Crystal record: V11CoB8 (P2/m)

The starting structure is that of V11FeB8 (P2/m), with Fe replaced by Co.

VASP relaxed the atoms and the lattice in PBE, with PBE PAW potentials (B, V_pv, Co), a 520 eV cutoff, Gaussian smearing of 0.1 eV and 5×9×3 k-points along the computed cell's own vectors. The spins are collinear and spin–orbit coupling is left out, so no moment has an orbital part. An atom's moment is the part within a sphere round it, so the atoms' moments needn't add up to the cell's. In a test, such moments on V to Ni lay typically 0.2 to 0.4 μB from measured ordered moments.

Computing times, on virtual CPUs of a shared server
Method | k-points | Work | Runs | Total CPU time
PBE (VASP) | 5×9×3 | 1 cell of 20 atoms, relaxed | 2 | 85 min
A total includes any relaxation, mostly from another method's geometry, and further runs for band edges, spin states, other properties or references, whose cells and meshes can differ.

The PBE formation energy is against the pure elements, each relaxed by the same method, and has no fitted corrections. In a test on known compounds, such values lay typically 0.05 eV per atom from measured enthalpies, and over 0.18 in one case of ten. It doesn't show whether the crystal is stable against other compounds.

The crystal is monoclinic (P2/m). Its 20-atom cell in fractional coordinates:
a, b, c = 5.692, 3.026, 11.367 Å; α, β, γ = 90°, 90.05°, 90°
B 0.6099 0 0.6915
B 0.6115 0 0.1967
B 0.3901 0 0.3085
B 0.3885 0 0.8033
B 0.8892 0 0.4446
B 0.8888 0 0.9443
B 0.1108 0 0.5554
B 0.1112 0 0.0557
V 0.1778 0.5 0.4124
V 0.1782 0.5 0.9103
V 0.8222 0.5 0.5876
V 0.8218 0.5 0.0897
V 0.3216 0.5 0.6596
V 0.3222 0.5 0.1623
V 0.6784 0.5 0.3404
V 0.6778 0.5 0.8377
V 0.5 0 0
V 0.9996 0 0.7485
V 0.0004 0 0.2515
Co 0.5 0 0.5

Spin moments in μB, in the same order of atoms:
PBE: −0.01 0.00 −0.01 0.00 −0.01 0.00 −0.01 0.00 0.18 0.02 0.18 0.02 0.14 0.04 0.14 0.04 0.00 −0.03 −0.03 1.23

Net spin moment of the 20-atom cell: PBE gives 1.95 μB
Formation energy: PBE gives −0.698 eV/atom
Volume: PBE gives 9.79 Å³ per atom

In PBE the state given has parallel spins, and no gap or one of under 0.1 eV. Its spins started with sizes of 2.5 μB on V and 2.5 μB on Co. The crystal was relaxed from a start with parallel spins. No other order was tried, so the true one is left open. The relaxation kept the symmetry of the atoms and their starting spins. Any distortions of under 0.02 Å were then averaged out.